Crystal record: Ti2Mo2VN5 (I4mm)

This crystal was derived from Ti2Nb2VN5 (I4mm; itself made from TiN by substitution) by replacing Nb by Mo.

How was it computed?
VASP relaxed the cell in PBEsol, with PBE PAW potentials (N, Ti_sv, V_sv, Mo_sv), a 520 eV cutoff, Gaussian smearing of 0.1 eV. A copy was also relaxed with the machine-learned potential PET-OMat-S.

Computing times, on virtual CPUs of a shared server
Method | k-points | One run
PBEsol (VASP) | 9×9×9 | 4.5 min on 2 CPUs
LAK (VASP) | 9×9×9 | 7.1 min on 4 CPUs
PET-OMat-S | n/a | under 1 s on 1 CPU
One run is the wall time to compute the 10-atom cell from scratch, at fixed geometry with those k-points, plus any analysis of its bands, orbitals and charges, which differs between methods.

A machine-learned potential finds that this structure, once disturbed, distorts and gains at least 45 meV per atom. The density of states is a broadened average over interpolated bands, and can be 20% or more from the value at the Fermi level itself. The k-mesh alone can make changes of about 3% in the density of states, so its trend here is hardly resolved.

Where are the atoms?
{"space_group": "I4mm (No. 107)", "abc_angstrom": [2.972, 2.972, 21.299], "angles": [90, 90, 90], "sites": [["N", "2a", 0, 0, 0.1048], ["N", "2a", 0, 0, 0.6974], ["N", "2a", 0, 0, 0.2966], ["N", "2a", 0, 0, 0.9038], ["N", "2a", 0, 0, 0.4967], ["Ti", "2a", 0, 0, 0.1995], ["Ti", "2a", 0, 0, 0.3941], ["V", "2a", 0, 0, 0.5965], ["Mo", "2a", 0, 0, 0.009], ["Mo", "2a", 0, 0, 0.8017]]}

What does the calculation predict?
Property | PBEsol | PET-OMat-S
Formation energy (eV/atom) | −1.147 | −0.999
Volume per atom (Å³) | 9.41 | 9.69
Density of states at E_F (states/eV per atom) | 0.49 | n/a

It has no band gap in PBEsol, and the states at the Fermi level are mainly Mo d, V d and Ti d.

What is known of its stability?
At 0 K, PET-OMat-S finds it unstable, with imaginary vibration at the zone centre (down to 118i cm⁻¹).